Relaxed structures: YScGaN3

In YScGaN3, every Ga atom was replaced by B or In. Each began in the structure of YScGaN3, and the atoms and the lattice relaxed within its symmetry.

YScInN3 (P3m1), held on the lattice of YScGaN3, relaxed in PBE (VASP):
{"group": "P3m1", "cell": {"a": 3.268, "c": 7.778}, "sites": [["In", "1b", "1/3", "2/3", 0.3281], ["N", "1a", 0, 0, 0.4942], ["N", "1b", "1/3", "2/3", 0.8454], ["N", "1c", "2/3", "1/3", 0.1565], ["Sc", "1a", 0, 0, 0.0077], ["Y", "1c", "2/3", "1/3", 0.6681]]}
